Relaxed structures: TiGeO4

Hydrostatic pressure was applied to TiGeO4. The atoms and the lattice relaxed at each pressure.

TiGeO4 (P-4m2), unstable to distortion according to a learned potential, relaxed in PBE (VASP):
{"group": "P-4m2", "cell": {"a": 3.318, "c": 5.594}, "sites": [["Ge", "1a", 0, 0, 0], ["O", "2g", 0, 0.5, 0.3492], ["O", "2g", 0, 0.5, 0.8499], ["Ti", "1c", 0.5, 0.5, 0.5]]}

TiGeO4 (P-4m2), at 2 GPa, relaxed in PBE (VASP):
{"group": "P-4m2", "cell": {"a": 3.315, "c": 5.497}, "sites": [["Ge", "1a", 0, 0, 0], ["O", "2g", 0, 0.5, 0.346], ["O", "2g", 0, 0.5, 0.8469], ["Ti", "1c", 0.5, 0.5, 0.5]]}

TiGeO4 (P-4m2), at 4 GPa, relaxed in PBE (VASP):
{"group": "P-4m2", "cell": {"a": 3.31, "c": 5.425}, "sites": [["Ge", "1a", 0, 0, 0], ["O", "2g", 0, 0.5, 0.3434], ["O", "2g", 0, 0.5, 0.8446], ["Ti", "1c", 0.5, 0.5, 0.5]]}

TiGeO4 (P-4m2), at 8 GPa, relaxed in PBE (VASP):
{"group": "P-4m2", "cell": {"a": 3.299, "c": 5.315}, "sites": [["Ge", "1a", 0, 0, 0], ["O", "2g", 0, 0.5, 0.3393], ["O", "2g", 0, 0.5, 0.8409], ["Ti", "1c", 0.5, 0.5, 0.5]]}
